Relaxed structures: HfPdNi

Films of HfPdNi were cut with (100) or (110) faces. Each has the bulk's composition, and bare surfaces. The in-plane lattice was held at the bulk's, and all atoms relaxed.

The (100) surface of HfPdNi (I4mm), 8.2 Å film, relaxed in r2SCAN (VASP):
15
Lattice="8.509 0 0 0 3.2881 0 0 0 19.5465" pbc="T T F"
Pd 7.005 1.644 6.54
Hf 4.309 1.644 6.609
Ni 1.305 1.644 6.691
Ni 5.539 0 8.038
Pd 2.81 0 8.06
Hf 8.482 0 8.14
Ni 1.268 1.644 9.773
Hf 4.251 1.644 9.773
Pd 6.982 1.644 9.773
Hf 8.482 0 11.407
Pd 2.81 0 11.487
Ni 5.539 0 11.508
Ni 1.305 1.644 12.856
Hf 4.309 1.644 12.938
Pd 7.005 1.644 13.007

The (100) surface of HfPdNi (I4mm), 8.2 Å film, relaxed in PBEsol (VASP):
15
Lattice="8.4289 0 0 0 3.2733 0 0 0 19.5465" pbc="T T F"
Hf 4.25 1.637 6.616
Pd 6.94 1.637 6.563
Ni 1.305 1.637 6.695
Ni 5.487 0 8.047
Pd 2.781 0 8.086
Hf 8.404 0 8.143
Ni 1.267 1.637 9.773
Hf 4.212 1.637 9.773
Pd 6.92 1.637 9.773
Hf 8.404 0 11.404
Pd 2.781 0 11.461
Ni 5.487 0 11.499
Ni 1.305 1.637 12.852
Hf 4.25 1.637 12.93
Pd 6.94 1.637 12.984
